Monoclinic TaSn3S3Se5 from first principles

This crystal was built from VSn3S3Se5 (Pm; itself made from SnSe2 by substitution) by replacing V by Ta.

The geometry is from rev-vdW-DF2 (VASP, 500 eV cutoff) under symmetry constraints. Single-point runs followed with TASK (VASP). Values from r2SCAN+rVV10 (VASP) follow a separate relaxation.

Computing times, on virtual CPUs of a shared Intel Xeon server
Method | k-points | One run
rev-vdW-DF2 (VASP) | 6×9×3 | 2.5 min on 8 CPUs
r2SCAN+rVV10 (VASP) | 6×9×3 | 2.5 min on 16 CPUs
TASK (VASP) | 6×9×3 | 17 min on 6 CPUs
One run is the wall time to compute the 12-atom cell from scratch, at fixed geometry with those k-points, plus any analysis of its bands, orbitals and charges, which differs between methods.

The formation energy's elemental references include the S8 molecule. TASK is a meta-GGA for band gaps, whose exchange depends strongly on the kinetic energy density, with LDA correlation. The density of states is a broadened average over interpolated bands, and can be 20% or more from the value at the Fermi level itself. A review of the runs doubts the density of states from rev-vdW-DF2 (VASP), as the average over energy may be far from the value at the Fermi level itself, and can even change the other way.

The crystal is monoclinic, Pm (No. 6), with a = 6.059 Å, b = 3.716 Å, c = 13.311 Å, β = 91.3°. Its sites are S 1b (0.235, 1/2, 0.9074), 1a (0.260, 0, 0.6717), 1b (0.784, 1/2, 0.6027); Ta 1b (0.058, 1/2, 0.7491); Se 1a (0.770, 0, 0.8130), 1b (0.261, 1/2, 0.4201), 1a (0.720, 0, 0.3362), 1a (0.250, 0, 0.1665), 1b (0.712, 1/2, 0.0827); Sn 1a (0.972, 0, 0.9972), 1a (0.991, 0, 0.5022), 1b (0.987, 1/2, 0.2510).

Property | rev-vdW-DF2 | r2SCAN+rVV10 | TASK
Formation energy (eV/atom) | −0.523 | −0.608 | n/a
Volume per atom (Å³) | 24.97 | 25.04 | n/a
Density of states within 0.4 eV of E_F (states/eV per atom) | 0.22 | 0.18 | 0.17

It has no band gap in rev-vdW-DF2, and the states at the Fermi level are mainly Ta d and Se p.